Relaxed structures: SnSi5C6

The amount of N in SnSi5C6 was varied, by putting it in place of one C atom (site 3 of 6) in cells of 36 and 12 atoms. In each cell the atoms and the lattice relaxed.

N substituting for C (site 3 of 6) in SnSi5C6 (P3m1), 5.56% N, relaxed in PBE (Quantum ESPRESSO):
{"group": "P31m", "cell": {"a": 5.499, "c": 15.598}, "sites": [["C", "1a", 0, 0, 0.0594], ["C", "2b", "1/3", "2/3", 0.0589], ["C", "2b", "1/3", "2/3", 0.6994], ["C", "3c", 0, 0.3312, 0.5399], ["C", "3c", 0, 0.3334, 0.2172], ["C", "3c", 0, 0.6664, 0.3784], ["C", "3c", 0, 0.6683, 0.8565], ["N", "1a", 0, 0, 0.6995], ["Si", "1a", 0, 0, 0.1779], ["Si", "1a", 0, 0, 0.8206], ["Si", "2b", "1/3", "2/3", 0.1777], ["Si", "2b", "1/3", "2/3", 0.8201], ["Si", "3c", 0, 0.3334, 0.3388], ["Si", "3c", 0, 0.3387, 0.6597], ["Si", "3c", 0, 0.6666, 0.5003], ["Sn", "3c", 0, 0.6673, 0.9988]]}

N substituting for C (site 3 of 6) in SnSi5C6 (P3m1), 16.7% N, relaxed in PBE (Quantum ESPRESSO):
12
Lattice="3.19 0 0 -1.595 2.7626 0 0 0 15.4155" pbc="T T T"
C 0 1.842 0.884
Si 0 1.842 2.737
C 1.595 0.921 3.349
Si 1.595 0.921 5.246
C 0 0 5.863
Si 0 0 7.764
C 1.595 0.921 8.373
Si 1.595 0.921 10.229
N 0 1.842 10.756
Si 0 1.842 12.598
C 0 0 13.125
Sn 0 0 15.366
